Relaxed structures: NbRh4Al5

Films of NbRh4Al5 with (110) faces were cut to different thicknesses. Each has the bulk's composition, and bare surfaces. Indices refer to the conventional cell of the ordered crystal (P4/mmm). The in-plane lattice was held at the bulk's, and all atoms relaxed.

The (110) surface of NbRh4Al5 (P4/mmm), 4.2 Å film, relaxed in r2SCAN:
20
Lattice="15.8427 0 0 0 4.1878 0 0 0 15.0873" pbc="T T F"
Al 2.041 0 6.536
Al 4.949 0 6.536
Al 7.921 0 6.529
Al 10.893 0 6.536
Al 13.802 0 6.536
Rh 3.411 2.094 6.482
Rh 6.427 2.094 6.51
Rh 9.416 2.094 6.51
Rh 12.432 2.094 6.482
Nb 0 2.094 6.668
Nb 0 0 8.419
Rh 3.411 0 8.605
Rh 6.427 0 8.577
Rh 9.416 0 8.577
Rh 12.432 0 8.605
Al 2.041 2.094 8.552
Al 4.949 2.094 8.551
Al 7.921 2.094 8.558
Al 10.893 2.094 8.551
Al 13.802 2.094 8.552

The (110) surface of NbRh4Al5 (P4/mmm), 4.2 Å film, relaxed in PBEsol:
20
Lattice="15.7997 0 0 0 4.1761 0 0 0 15.0873" pbc="T T F"
Al 2.021 0 6.519
Al 4.933 0 6.512
Al 7.9 0 6.503
Al 10.866 0 6.512
Al 13.779 0 6.519
Rh 3.4 2.088 6.498
Rh 6.409 2.088 6.525
Rh 9.39 2.088 6.525
Rh 12.4 2.088 6.498
Nb 0 2.088 6.674
Nb 0 0 8.413
Rh 3.4 0 8.59
Rh 6.409 0 8.562
Rh 9.39 0 8.562
Rh 12.4 0 8.59
Al 2.021 2.088 8.569
Al 4.933 2.088 8.576
Al 7.9 2.088 8.584
Al 10.866 2.088 8.576
Al 13.779 2.088 8.569

The (110) surface of NbRh4Al5 (P4/mmm), 6.3 Å film, relaxed in r2SCAN:
30
Lattice="15.8427 0 0 0 4.1878 0 0 0 17.1745" pbc="T T F"
Al 4.958 0 6.429
Al 7.921 0 6.429
Al 10.885 0 6.429
Al 2.003 0 6.495
Al 13.84 0 6.495
Rh 3.432 2.094 6.554
Rh 6.433 2.094 6.562
Rh 9.41 2.094 6.562
Rh 12.411 2.094 6.554
Nb 0 2.094 6.694
Nb 0 0 8.587
Rh 3.482 0 8.587
Rh 6.44 0 8.587
Rh 9.403 0 8.587
Rh 12.361 0 8.587
Al 2.023 2.094 8.587
Al 4.955 2.094 8.587
Al 7.921 2.094 8.587
Al 10.888 2.094 8.587
Al 13.82 2.094 8.587
Nb 0 2.094 10.48
Rh 3.432 2.094 10.621
Rh 6.433 2.094 10.612
Rh 9.41 2.094 10.612
Rh 12.411 2.094 10.621
Al 2.003 0 10.679
Al 4.958 0 10.746
Al 7.921 0 10.745
Al 10.885 0 10.746
Al 13.84 0 10.679

The (110) surface of NbRh4Al5 (P4/mmm), 6.3 Å film, relaxed in PBEsol:
30
Lattice="15.7997 0 0 0 4.1761 0 0 0 17.1745" pbc="T T F"
Al 4.945 0 6.414
Al 7.9 0 6.419
Al 10.855 0 6.414
Al 1.996 0 6.489
Al 13.804 0 6.489
Rh 3.42 2.088 6.561
Rh 6.415 2.088 6.567
Rh 9.385 2.088 6.567
Rh 12.38 2.088 6.561
Nb 0 2.088 6.74
Nb 0 0 8.587
Rh 3.474 0 8.587
Rh 6.422 0 8.587
Rh 9.377 0 8.587
Rh 12.326 0 8.587
Al 2.024 2.088 8.587
Al 4.944 2.088 8.587
Al 7.9 2.088 8.587
Al 10.856 2.088 8.587
Al 13.775 2.088 8.587
Nb 0 2.088 10.434
Rh 3.42 2.088 10.614
Rh 6.415 2.088 10.608
Rh 9.385 2.088 10.608
Rh 12.38 2.088 10.614
Al 1.996 0 10.685
Al 13.804 0 10.685
Al 4.945 0 10.76
Al 7.9 0 10.755
Al 10.855 0 10.76

The (110) surface of NbRh4Al5 (P4/mmm), 8.3 Å film, relaxed in r2SCAN:
40
Lattice="15.8427 0 0 0 4.1878 0 0 0 19.2618" pbc="T T F"
Al 4.965 0 6.403
Al 7.921 0 6.388
Al 10.877 0 6.403
Al 2.015 0 6.492
Al 13.827 0 6.492
Rh 3.414 2.094 6.547
Rh 6.438 2.094 6.547
Rh 9.405 2.094 6.547
Rh 12.429 2.094 6.547
Nb 0 2.094 6.724
Al 4.963 2.094 8.545
Al 10.88 2.094 8.545
Nb 0 0 8.583
Rh 3.473 0 8.611
Rh 6.438 0 8.607
Rh 9.405 0 8.607
Rh 12.37 0 8.611
Al 2.021 2.094 8.59
Al 7.921 2.094 8.555
Al 13.822 2.094 8.59
Al 2.021 0 10.672
Al 4.963 0 10.717
Al 7.921 0 10.707
Al 10.88 0 10.717
Al 13.822 0 10.672
Nb 0 2.094 10.679
Rh 3.473 2.094 10.651
Rh 6.438 2.094 10.655
Rh 9.405 2.094 10.655
Rh 12.37 2.094 10.651
Nb 0 0 12.537
Rh 3.414 0 12.715
Rh 6.438 0 12.715
Rh 9.405 0 12.715
Rh 12.429 0 12.715
Al 2.015 2.094 12.77
Al 13.827 2.094 12.77
Al 4.965 2.094 12.858
Al 7.921 2.094 12.874
Al 10.877 2.094 12.858

The (110) surface of NbRh4Al5 (P4/mmm), 8.3 Å film, relaxed in PBEsol:
40
Lattice="15.7997 0 0 0 4.1761 0 0 0 19.2618" pbc="T T F"
Al 4.948 0 6.39
Al 7.9 0 6.374
Al 10.852 0 6.39
Al 1.995 0 6.493
Al 13.805 0 6.493
Rh 3.399 2.088 6.561
Rh 6.42 2.088 6.556
Rh 9.38 2.088 6.556
Rh 12.401 2.088 6.561
Nb 0 2.088 6.745
Nb 0 0 8.592
Rh 3.461 0 8.611
Rh 6.419 0 8.605
Rh 9.381 0 8.605
Rh 12.339 0 8.611
Al 2.006 2.088 8.6
Al 4.948 2.088 8.552
Al 7.9 2.088 8.563
Al 10.852 2.088 8.552
Al 13.793 2.088 8.6
Al 2.006 0 10.662
Al 4.948 0 10.71
Al 7.9 0 10.699
Al 10.852 0 10.71
Al 13.793 0 10.662
Nb 0 2.088 10.67
Rh 3.461 2.088 10.651
Rh 6.419 2.088 10.656
Rh 9.381 2.088 10.656
Rh 12.339 2.088 10.651
Nb 0 0 12.517
Rh 3.399 0 12.701
Rh 6.42 0 12.706
Rh 9.38 0 12.706
Rh 12.401 0 12.701
Al 1.995 2.088 12.769
Al 13.805 2.088 12.769
Al 4.948 2.088 12.872
Al 7.9 2.088 12.887
Al 10.852 2.088 12.872
